Relaxed structures: Mo3S4Se2

In a sheet of Mo3S4Se2, every Mo atom was replaced by Nb, Sn, W or Re. Each began in the structure of Mo3S4Se2, and the atoms and the in-plane lattice relaxed within its symmetry.

A sheet of Nb3S4Se2, relaxed in PBEsol (GPAW):
9
Lattice="8.8229 -0.0024 0 -0.6324 3.2824 0 0 0 16.5016" pbc="T T F"
Se 0.63 1.824 6.524
S 6.255 2.907 6.702
S 3.818 0.735 6.757
Nb 2.54 2.191 8.238
Nb 8.121 3.267 8.236
Nb 5.729 1.104 8.288
S 0.621 1.822 9.713
S 6.31 2.918 9.842
Se 3.779 0.728 9.986

A sheet of Sn3S4Se2, relaxed in PBEsol (GPAW):
9
Lattice="9.7587 -0.0019 0 -0.6991 3.6291 0 0 0 16.5158" pbc="T T F"
Se 9.056 1.745 6.61
S 2.825 0.544 6.815
S 5.539 2.949 6.825
Sn 0.711 0.137 8.23
Sn 6.97 1.343 8.261
Sn 3.47 2.55 8.293
S 1.356 2.143 9.708
S 7.701 3.366 9.697
Se 4.884 0.941 9.912

A sheet of W3S4Se2, relaxed in PBEsol (GPAW):
9
Lattice="8.4173 -0.0016 0 -0.603 3.1301 0 0 0 16.4732" pbc="T T F"
Se 0.607 1.74 6.496
S 3.629 0.699 6.722
S 5.982 2.775 6.688
W 2.404 2.086 8.244
W 7.797 3.125 8.212
W 5.428 1.046 8.263
S 0.577 1.734 9.752
S 6.037 2.786 9.805
Se 3.603 0.694 9.975

A sheet of Re3S4Se2, unstable to distortion according to a learned potential, relaxed in PBEsol (GPAW):
9
Lattice="8.5763 0.0759 0 -0.5856 3.0398 0 0 0 16.4305" pbc="T T F"
Se 0.546 1.682 6.429
S 6.136 2.758 6.567
S 3.812 0.734 6.917
Re 2.228 2.006 8.196
Re 7.856 3.09 8.199
Re 5.822 1.122 8.251
S 0.524 1.677 9.746
Se 3.77 0.726 9.75
S 6.207 2.772 9.909

A sheet of Sn3S4Se2, held on the lattice of Mo3S4Se2, relaxed in PBEsol (GPAW):
9
Lattice="8.4074 -0.0013 0 -0.6022 3.1258 0 0 0 16.4347" pbc="T T F"
Se 1.885 1.984 4.299
S 6.229 2.821 5.112
Sn 0.653 0.126 5.685
S 4.377 0.843 7.19
S 0.413 1.7 7.67
Sn 2.775 2.156 8.374
Se 2.654 0.511 10.523
Sn 5.217 1.005 11.73
S 4.016 2.395 13.399
